Relaxed structures from a DFT study of Al on In's site in InP (F-43m)

They can include metastable forms and reference structures, such as a clean host or a free molecule. Learned potentials proposed many of the starting structures, and made any amorphous part.

A periodic cell (AlIn26P27), relaxed in r2SCAN+rVV10:
54
Lattice="-8.8286 0 8.8286 0 8.8286 8.8286 -8.8286 8.8286 0" pbc="T T T"
In -2.907 2.906 0.002
In -5.88 2.94 2.948
In -8.825 11.739 2.914
P -4.412 4.412 4.416
P -7.356 7.354 4.41
P -10.299 10.291 4.413
In -8.827 2.905 5.921
In -2.947 2.938 5.884
In -5.886 5.889 5.885
In -8.83 8.822 5.886
In -5.883 11.765 5.888
In -8.824 14.723 5.899
P -7.355 4.408 7.359
P -10.3 7.345 7.358
P -4.407 7.352 7.359
P -13.244 10.288 7.359
P -7.356 10.287 7.361
P -10.299 13.231 7.357
In -8.825 5.885 8.831
In -11.77 8.82 8.83
In -5.881 8.822 8.832
In -14.744 11.738 8.83
In -8.828 11.763 8.83
In -11.757 14.722 8.833
In -5.898 14.721 8.826
Al -8.825 17.603 8.831
P -16.29 10.198 10.195
P -10.223 16.248 10.223
P -10.297 4.408 10.302
P -7.351 7.347 10.304
P -13.246 7.351 10.303
P -10.297 10.288 10.303
P -4.408 10.29 10.304
P -13.245 13.224 10.293
P -7.355 13.231 10.303
In -14.741 8.84 11.743
In -11.769 5.888 11.772
In -8.824 8.822 11.774
In -11.771 11.765 11.776
In -14.71 14.702 11.775
In -8.832 14.724 11.759
In -11.748 17.645 11.751
P -13.242 10.277 13.245
P -7.352 10.29 13.249
P -16.192 13.224 13.24
P -13.239 16.179 13.246
P -10.298 7.354 13.25
P -10.284 13.223 13.252
In -11.74 8.84 14.747
In -11.771 14.7 14.714
In -14.736 17.643 14.738
P -13.233 13.224 16.2
P -10.19 10.191 16.298
P -16.261 16.247 16.265

A periodic cell (AlIn26P27, charge +2), relaxed in r2SCAN+rVV10:
54
Lattice="-8.8286 0 8.8286 0 8.8286 8.8286 -8.8286 8.8286 0" pbc="T T T"
In -2.881 2.977 0.124
In -0.118 2.985 2.879
In -5.849 2.932 2.985
In -5.733 8.616 3.095
P -4.412 4.471 4.418
P -7.437 7.37 4.396
P -10.324 10.297 4.378
In -3.094 8.614 5.734
In -2.975 2.935 5.849
In -11.767 5.873 5.893
In -5.852 5.982 5.861
In -8.867 8.885 5.89
In -5.913 11.773 5.915
In -8.823 14.608 5.885
In -8.713 2.977 5.95
P -7.331 4.583 7.326
P -10.324 7.39 7.333
P -13.278 10.296 7.327
P -10.308 13.169 7.348
P -4.385 7.37 7.449
P -7.354 10.281 7.361
P -9.633 1.661 8.031
In -5.946 2.986 8.701
In -8.829 6.001 8.828
In -11.767 8.886 8.787
In -8.825 11.741 8.833
In -11.768 14.608 8.837
In -5.879 14.605 8.826
Al -8.818 17.24 8.839
In -5.888 8.882 8.873
P -8.017 1.678 9.632
P -13.264 7.372 10.215
P -10.329 4.583 10.327
P -7.331 7.386 10.327
P -10.298 10.28 10.303
P -4.376 10.292 10.335
P -13.3 13.169 10.297
P -7.339 13.17 10.319
P -10.268 16.094 10.281
In -11.743 11.773 11.743
In -11.801 5.98 11.799
In -8.787 8.881 11.77
In -8.829 14.605 11.782
In -14.717 14.701 11.766
In -11.751 17.604 11.758
P -13.241 10.323 13.244
P -16.186 13.171 13.185
P -13.241 16.145 13.244
P -10.213 7.366 13.268
P -7.329 10.292 13.284
P -10.298 13.169 13.306
In -14.73 17.603 14.732
P -13.18 13.167 16.192
P -16.207 16.093 16.215

A periodic cell (AlIn63P64), relaxed in r2SCAN+rVV10:
128
Lattice="-11.7714 0 11.7714 0 11.7714 11.7714 -11.7714 11.7714 0" pbc="T T T"
In -5.886 5.885 0
In -5.882 2.941 2.943
In -8.829 5.887 2.943
P -4.414 4.416 4.413
P -7.358 7.36 4.414
P -10.302 10.302 4.41
P -13.243 13.241 4.409
In -8.828 2.941 5.889
In -2.944 2.941 5.882
In -11.772 5.885 5.885
In -5.886 5.888 5.885
In 0 5.886 5.886
In -8.831 8.832 5.883
In -11.773 11.772 5.884
In -5.886 11.774 5.886
P -7.358 4.416 7.358
P -10.301 7.358 7.357
P -4.415 7.36 7.356
P -13.244 10.299 7.355
P -7.358 10.3 7.357
P -16.187 13.241 7.356
P -10.3 13.243 7.355
P -13.245 16.184 7.357
In -5.89 2.941 8.828
In -14.712 5.879 8.831
In -8.831 5.886 8.83
In -2.944 5.888 8.828
In -11.773 8.831 8.829
In -5.884 8.832 8.831
In -14.715 11.771 8.828
In -8.829 11.774 8.828
In -11.772 14.714 8.828
In 0.001 8.853 8.854
P -10.302 4.411 10.302
P -13.243 7.356 10.299
P -7.358 7.359 10.301
P -16.187 10.299 10.298
P -10.3 10.301 10.3
P -4.41 10.303 10.302
P -19.133 13.24 10.3
P -13.244 13.243 10.299
P -7.355 13.243 10.3
P -16.186 16.184 10.298
P -10.3 16.185 10.299
P -13.242 19.128 10.3
In -14.686 2.914 11.769
In -11.771 5.887 11.771
In -5.885 5.886 11.771
In -14.714 8.831 11.77
In -8.829 8.831 11.772
In -2.918 8.852 11.772
In -17.658 11.771 11.77
In -11.771 11.773 11.771
In -5.885 11.772 11.772
In -20.628 14.686 11.774
In -14.715 14.714 11.771
In -8.828 14.714 11.771
In -11.772 17.655 11.771
In -8.855 20.624 11.77
Al -11.771 23.532 11.772
P -13.24 4.411 13.24
P -16.185 7.358 13.242
P -10.298 7.357 13.244
P -19.132 10.302 13.241
P -13.242 10.301 13.243
P -7.355 10.299 13.244
P -22.161 13.154 13.153
P -16.188 13.243 13.243
P -10.3 13.242 13.243
P -4.409 13.24 13.243
P -19.141 16.173 13.234
P -13.244 16.185 13.244
P -7.357 16.183 13.244
P -16.173 19.139 13.238
P -10.302 19.128 13.241
P -13.159 22.151 13.157
In -14.712 5.885 14.712
In -17.659 8.832 14.712
In -11.77 8.831 14.714
In -20.63 11.776 14.685
In -14.714 11.773 14.714
In -8.828 11.771 14.715
In -23.54 14.686 14.686
In -17.663 14.714 14.713
In -11.772 14.714 14.715
In -20.601 17.651 14.713
In -14.715 17.659 14.715
In -17.654 20.598 14.714
In -11.773 20.625 14.688
In -14.688 23.536 14.687
P -13.242 7.358 16.185
P -16.185 10.3 16.185
P -10.298 10.299 16.188
P -19.142 13.235 16.172
P -13.243 13.243 16.188
P -7.356 13.241 16.187
P -22.079 16.174 16.174
P -16.185 16.182 16.186
P -10.299 16.184 16.186
P -19.129 19.125 16.185
P -13.237 19.14 16.172
P -16.173 22.073 16.173
In -14.712 8.832 17.659
In -11.77 11.772 17.659
In -20.601 14.714 17.651
In -14.713 14.713 17.663
In -17.657 17.655 17.657
In -20.6 20.598 17.66
In -14.714 20.598 17.654
In -17.657 23.537 17.657
P -13.241 10.303 19.132
P -16.172 13.235 19.142
P -10.299 13.24 19.133
P -19.128 16.182 19.129
P -13.234 16.172 19.142
P -22.076 19.139 19.142
P -16.184 19.124 19.13
P -19.141 22.073 19.142
In -14.685 11.777 20.63
In -17.651 14.713 20.602
In -11.774 14.685 20.629
In -20.6 17.659 20.6
In -17.66 20.597 20.6
In -20.627 23.535 20.627
P -16.173 16.173 22.08
P -19.142 19.139 22.077
P -13.153 13.154 22.162
P -22.157 22.151 22.157

A periodic cell (AlIn26P27), relaxed in HSE06:
54
Lattice="-8.8286 0 8.8286 0 8.8286 8.8286 -8.8286 8.8286 0" pbc="T T T"
In -2.913 2.911 0.008
In -5.883 2.939 2.946
In -2.944 5.885 2.946
In -5.904 8.826 2.925
In -8.832 11.74 2.919
P -4.412 4.407 4.416
P -7.36 7.348 4.415
P -10.299 10.287 4.418
In -8.821 2.911 5.914
In -5.884 5.886 5.884
In -8.828 8.823 5.889
In -2.92 8.824 5.909
In -11.773 11.767 5.885
In -5.883 11.767 5.886
In -8.826 14.721 5.903
P -7.354 4.41 7.359
P -10.299 7.345 7.357
P -4.413 7.348 7.363
P -13.238 10.287 7.359
P -7.353 10.29 7.358
P -10.297 13.227 7.361
In -8.826 5.884 8.83
In -11.767 8.822 8.83
In -5.887 8.823 8.832
In -14.738 11.74 8.825
In -8.827 11.761 8.831
In -11.755 14.721 8.83
In -5.899 14.72 8.828
Al -8.825 17.627 8.832
P -16.268 10.205 10.217
P -10.224 16.246 10.227
P -10.297 4.411 10.304
P -13.241 7.348 10.299
P -7.352 7.344 10.306
P -10.299 10.29 10.304
P -4.414 10.287 10.303
P -13.245 13.225 10.293
P -7.356 13.229 10.301
In -8.825 8.823 11.771
In -11.772 11.767 11.774
In -14.71 14.702 11.775
In -8.83 14.72 11.758
In -11.75 17.649 11.753
P -10.293 7.348 13.244
P -13.239 10.283 13.247
P -7.353 10.287 13.245
P -16.192 13.226 13.24
P -13.239 16.177 13.246
P -10.29 13.224 13.251
In -11.771 14.702 14.715
In -14.732 17.648 14.737
P -13.234 13.223 16.197
P -10.21 10.202 16.276
P -16.258 16.247 16.263

A periodic cell (AlIn26P27, charge +2), relaxed in HSE06:
54
Lattice="-8.8286 0 8.8286 0 8.8286 8.8286 -8.8286 8.8286 0" pbc="T T T"
In -2.881 2.982 0.126
In -0.12 2.988 2.882
In -5.85 2.926 2.981
In -5.711 8.582 3.118
P -4.411 4.46 4.417
P -7.44 7.359 4.401
P -10.321 10.297 4.378
In -3.123 8.579 5.705
In -2.974 2.929 5.853
In -5.854 5.968 5.862
In -8.866 8.884 5.89
In -5.916 11.775 5.919
In -8.818 14.613 5.893
In -8.708 2.981 5.95
P -7.332 4.582 7.33
P -10.325 7.388 7.331
P -13.279 10.296 7.332
P -10.311 13.173 7.345
P -4.39 7.36 7.449
P -7.357 10.284 7.363
P -9.63 1.681 8.034
In -5.944 2.989 8.701
In -8.829 6.002 8.829
In -11.767 8.884 8.789
In -8.825 11.749 8.832
In -11.761 14.613 8.841
In -5.887 14.61 8.822
Al -8.818 17.258 8.838
In -5.888 8.882 8.871
P -8.019 1.697 9.631
P -13.259 7.361 10.214
P -10.326 4.581 10.326
P -7.33 7.385 10.328
P -10.295 10.284 10.3
P -4.374 10.292 10.329
P -13.298 13.172 10.294
P -7.338 13.172 10.321
P -10.27 16.107 10.281
In -11.739 11.775 11.74
In -11.8 5.967 11.799
In -8.789 8.88 11.769
In -8.834 14.611 11.773
In -14.716 14.699 11.769
In -11.753 17.609 11.76
P -13.244 10.326 13.242
P -16.189 13.173 13.188
P -13.241 16.147 13.245
P -10.212 7.357 13.264
P -7.333 10.293 13.284
P -10.292 13.171 13.303
In -11.768 14.699 14.719
In -14.728 17.609 14.73
P -13.181 13.17 16.195
P -16.205 16.107 16.215

A periodic cell (AlIn26P27), relaxed in DD-RSH-CAM:
54
Lattice="-8.8286 0 8.8286 0 8.8286 8.8286 -8.8286 8.8286 0" pbc="T T T"
In -2.912 2.909 0.007
In -5.883 2.939 2.946
In -2.943 5.886 2.946
In -5.906 8.828 2.923
In -8.831 11.739 2.917
P -4.412 4.407 4.416
P -7.36 7.349 4.414
P -10.299 10.287 4.418
In -8.822 2.909 5.916
In -5.884 5.886 5.884
In -8.828 8.823 5.889
In -2.918 8.826 5.91
In -11.773 11.767 5.885
In -5.883 11.767 5.885
In -8.825 14.722 5.904
P -7.354 4.41 7.359
P -10.3 7.345 7.357
P -4.412 7.349 7.362
P -13.239 10.287 7.359
P -7.353 10.291 7.358
P -10.297 13.228 7.361
In -8.826 5.884 8.83
In -11.768 8.822 8.83
In -5.887 8.822 8.831
In -14.739 11.738 8.825
In -8.827 11.76 8.831
In -11.754 14.722 8.831
In -5.9 14.721 8.827
Al -8.825 17.625 8.832
P -16.273 10.201 10.212
P -10.221 16.25 10.223
P -10.297 4.411 10.304
P -13.242 7.349 10.299
P -7.352 7.344 10.306
P -10.3 10.29 10.304
P -4.413 10.288 10.303
P -13.245 13.225 10.292
P -7.356 13.23 10.301
In -8.825 8.823 11.771
In -11.772 11.767 11.775
In -14.709 14.701 11.775
In -8.831 14.721 11.756
In -11.749 17.649 11.752
P -10.293 7.349 13.245
P -13.239 10.282 13.247
P -7.353 10.287 13.245
P -16.193 13.226 13.24
P -13.239 16.179 13.246
P -10.289 13.224 13.252
In -11.772 14.701 14.715
In -14.733 17.648 14.738
P -13.234 13.223 16.198
P -10.205 10.198 16.281
P -16.261 16.25 16.266

A periodic cell (AlIn26P27, charge +2), relaxed in DD-RSH-CAM:
54
Lattice="-8.8286 0 8.8286 0 8.8286 8.8286 -8.8286 8.8286 0" pbc="T T T"
In -2.881 2.977 0.124
In -0.118 2.985 2.879
In -5.849 2.932 2.985
In -5.733 8.616 3.095
P -4.412 4.471 4.418
P -7.437 7.37 4.396
P -10.324 10.297 4.378
In -3.094 8.614 5.734
In -2.975 2.935 5.849
In -11.767 5.873 5.893
In -5.852 5.982 5.861
In -8.867 8.885 5.89
In -5.913 11.773 5.915
In -8.823 14.608 5.885
In -8.713 2.977 5.95
P -7.331 4.583 7.326
P -10.324 7.39 7.333
P -13.278 10.296 7.327
P -10.308 13.169 7.348
P -4.385 7.37 7.449
P -7.354 10.281 7.361
P -9.633 1.661 8.031
In -5.946 2.986 8.701
In -8.829 6.001 8.828
In -11.767 8.886 8.787
In -8.825 11.741 8.833
In -11.768 14.608 8.837
In -5.879 14.605 8.826
Al -8.818 17.24 8.839
In -5.888 8.882 8.873
P -8.017 1.678 9.632
P -13.264 7.372 10.215
P -10.329 4.583 10.327
P -7.331 7.386 10.327
P -10.298 10.28 10.303
P -4.376 10.292 10.335
P -13.3 13.169 10.297
P -7.339 13.17 10.319
P -10.268 16.094 10.281
In -11.743 11.773 11.743
In -11.801 5.98 11.799
In -8.787 8.881 11.77
In -8.829 14.605 11.782
In -14.717 14.701 11.766
In -11.751 17.604 11.758
P -13.241 10.323 13.244
P -16.186 13.171 13.185
P -13.241 16.145 13.244
P -10.213 7.366 13.268
P -7.329 10.292 13.284
P -10.298 13.169 13.306
In -14.73 17.603 14.732
P -13.18 13.167 16.192
P -16.207 16.093 16.215
